Computed properties of Mg3CdPdPtCu6 (R3m)

This crystal was modelled from Mg2NiCu3 (R-3m) by replacing Ni by Pd, then making a 1 + 1 superlattice of Pd and Pt (0001) planes ({111} on the underlying cubic axes), then replacing 25% of the Mg by Cd in an ordered pattern.

VASP relaxed the cell in r2SCAN, with PBE PAW potentials (Mg, Cu, Pd, Cd, Pt), a 500 eV cutoff, Gaussian smearing of 0.1 eV. A copy was also relaxed with the machine-learned potential PET-OMat-S.

Computing times, on virtual CPUs of a shared Intel Xeon server
Method | k-points | One run
r2SCAN (VASP) | 7×7×7 | not given
r2SCAN (GPAW) | 7×7×7 | 13 min on 8 CPUs
PET-OMat-S | n/a | under 1 s on 1 CPU
One run is the wall time to compute the 12-atom cell from scratch, at fixed geometry with those k-points, plus any analysis of its bands, orbitals and charges, which differs between methods.

The density of states is a broadened average over interpolated bands, and can be 20% or more from the value at the Fermi level itself.

data_Mg3CdPdPtCu6
_symmetry_space_group_name_H-M 'R3m'
_symmetry_Int_Tables_number 160
_cell_length_a 4.879
_cell_length_b 4.879
_cell_length_c 25.863
_cell_angle_alpha 90
_cell_angle_beta 90
_cell_angle_gamma 120
loop_
_atom_site_label
_atom_site_fract_x
_atom_site_fract_y
_atom_site_fract_z
Cd1 0 0 0.3115
Mg1 0 0 0.8124
Mg2 0 0 0.1879
Mg3 0 0 0.686
Pt1 0 0 0.0007
Pd1 0 0 0.5002
Cu1 0.5004 0.0007 0.2497
Cu2 0.1663 0.3327 0.0841

At 0 K, PET-OMat-S finds no imaginary vibration in a supercell of 48 atoms.

Method | Formation energy (eV/atom) | Volume per atom (Å³) | Bulk modulus (GPa) | Density of states within 0.4 eV of E_F (states/eV per atom)
r2SCAN | −0.277 | 14.81 | n/a | 0.30
PET-OMat-S | −0.274 | 15.19 | 105 | n/a

It has no band gap in r2SCAN.